Ca4RhAg3 (R-3m)

The starting structure is a calculated one from the Alexandria database (agm005943001).

How was it computed?
r2SCAN: meta-GGA DFT (our DFT code), gave the structure
HSE06: hybrid DFT (our DFT code), relaxed for itself
PBEsol: plane-wave DFT (our DFT code), relaxed for itself
PET-MAD-S 1.6: machine-learned potential, relaxed for itself

Computing times, on virtual CPUs of a shared AMD EPYC server
Method | k-points | One run
r2SCAN (our DFT code) | 9×9×9 | 85 s on 1 CPU
PBEsol (our DFT code) | 9×9×9 | 54 s on 1 CPU
LAK (VASP) | 9×9×9 | not given
mBEEF (VASP) | 9×9×9 | not given
HSE06 (our DFT code) | 7×7×7 | 40 s on 12 CPUs
PET-MAD-S 1.6 | n/a | under 1 s on 1 CPU
One run is the wall time to compute the 8-atom cell from scratch, at fixed geometry with those k-points, plus any analysis of its bands, orbitals and charges, which differs between methods.

HSE06 tends to make a metal's bands too wide and its moments too large, so a GGA is often nearer to measurement. The density of states is a broadened average over interpolated bands, and can be 20% or more from the value at the Fermi level itself.

What does the calculation predict?
Property | r2SCAN | HSE06 | PBEsol | PET-MAD-S 1.6
Formation energy (eV/atom) | −0.300 | −0.299 | −0.286 | −0.308
Volume per atom (Å³) | 23.54 | 24.39 | 22.74 | 23.39
Bulk modulus (GPa) | 47 | 43 | 49 | 49
Density of states at E_F (states/eV per atom) | 0.46 | 0.35 | 0.48 | n/a
Shear modulus (GPa) | 21 | 20 | 22 | 21
Debye temperature from elasticity (K) | 234 | 230 | 238 | 234
Highest phonon at Γ (cm⁻¹) | n/a | n/a | 210 | 209

It has no band gap in r2SCAN. It has none in HSE06 either.

What is known of its stability?
At 0 K, PBEsol finds no imaginary vibration at the zone centre.

Where are the atoms?
Trigonal, R-3m (No. 166, hexagonal axes), with a = 5.109 Å, c = 24.987 Å
Ca 6c (0, 0, 0.1190), 6c (0, 0, 0.3699)
Rh 3a (0, 0, 0)
Ag 3b (0, 0, 1/2), 6c (0, 0, 0.2485)